Relaxed structures: Ag5CuSn2

Shear strain was applied to Ag5CuSn2 between [010] and [100]. The strain is the decrease of the right angle between them, in hundredths of a radian. Indices refer to the conventional cell of the ordered crystal (Pmm2). Only the atoms relaxed in the strained cells.

Ag5CuSn2 (Pmm2), +2.25% shear strain between [010] and [100], relaxed in PBE (GPAW):
{"group": "P2", "cell": {"a": 4.815, "b": 5.209, "c": 5.947, "beta": 91.29}, "sites": [["Ag", "1c", 0.5, 0.6775, 0], ["Ag", "2e", 0.0021, 0.8411, 0.2568], ["Ag", "2e", 0.4966, 0.1635, 0.7455], ["Cu", "1b", 0, 0.3302, 0.5], ["Sn", "1a", 0, 0.3334, 0], ["Sn", "1d", 0.5, 0.6497, 0.5]]}

Ag5CuSn2 (Pmm2), +4.5% shear strain between [010] and [100], relaxed in PBE (GPAW):
{"group": "P2", "cell": {"a": 4.816, "b": 5.209, "c": 5.948, "beta": 92.58}, "sites": [["Ag", "1c", 0.5, 0.6771, 0], ["Ag", "2e", 0.0039, 0.8417, 0.2569], ["Ag", "2e", 0.4938, 0.1629, 0.7455], ["Cu", "1b", 0, 0.3313, 0.5], ["Sn", "1a", 0, 0.3336, 0], ["Sn", "1d", 0.5, 0.6488, 0.5]]}

Ag5CuSn2 (Pmm2), +6.75% shear strain between [010] and [100], relaxed in PBE (GPAW):
{"group": "P2", "cell": {"a": 4.817, "b": 5.209, "c": 5.95, "beta": 93.87}, "sites": [["Ag", "1c", 0.5, 0.6759, 0], ["Ag", "2e", 0.0061, 0.843, 0.2571], ["Ag", "2e", 0.4904, 0.1616, 0.7456], ["Cu", "1b", 0, 0.3337, 0.5], ["Sn", "1a", 0, 0.3342, 0], ["Sn", "1d", 0.5, 0.647, 0.5]]}
